Tetragonal Y3RuAu2 from first principles

The starting structure is a calculated one from the Alexandria database (agm005773908).

r2SCAN: meta-GGA DFT (VASP), gave the structure
PBEsol: plane-wave DFT (VASP), relaxed for itself
PET-OMat-S: machine-learned potential, relaxed for itself
vdW-DF2: plane-wave DFT (VASP), at the r2SCAN geometry

Computing times, on virtual CPUs of a shared Intel Xeon server
Method | k-points | One run
r2SCAN (VASP) | 11×11×4 | not given
r2SCAN (GPAW) | 11×11×4 | 81 s on 8 CPUs
PBEsol (VASP) | 11×11×4 | not given
vdW-DF2 (VASP) | 11×11×4 | not given
PET-OMat-S | n/a | under 1 s on 1 CPU
One run is the wall time to compute the 6-atom cell from scratch, at fixed geometry with those k-points, plus any analysis of its bands, orbitals and charges, which differs between methods.

vdW-DF2 is the second nonlocal van der Waals functional, made for molecules. The density of states is a broadened average over interpolated bands, and can be 20% or more from the value at the Fermi level itself.

The crystal is tetragonal, P4/mmm (No. 123), with a = 3.500 Å, c = 10.701 Å. Its sites are Y 1a (0, 0, 0), 2g (0, 0, 0.3463); Ru 1d (1/2, 1/2, 1/2); Au 2h (1/2, 1/2, 0.1716).

Property | r2SCAN | PBEsol | PET-OMat-S | vdW-DF2
Formation energy (eV/atom) | −0.779 | −0.695 | −0.725 | n/a
Volume per atom (Å³) | 21.84 | 21.14 | 22.10 | n/a
Bulk modulus (GPa) | n/a | 106 | 91 | n/a
Density of states at E_F (states/eV per atom) | 0.56 | 0.61 | n/a | 0.64
Shear modulus (GPa) | n/a | 40 | 36 | n/a
Debye temperature from elasticity (K) | n/a | 241 | 231 | n/a
Highest phonon at Γ (cm⁻¹) | n/a | 204 | 201 | n/a

It has no band gap in r2SCAN.

At 0 K, PBEsol finds no imaginary vibration at the zone centre.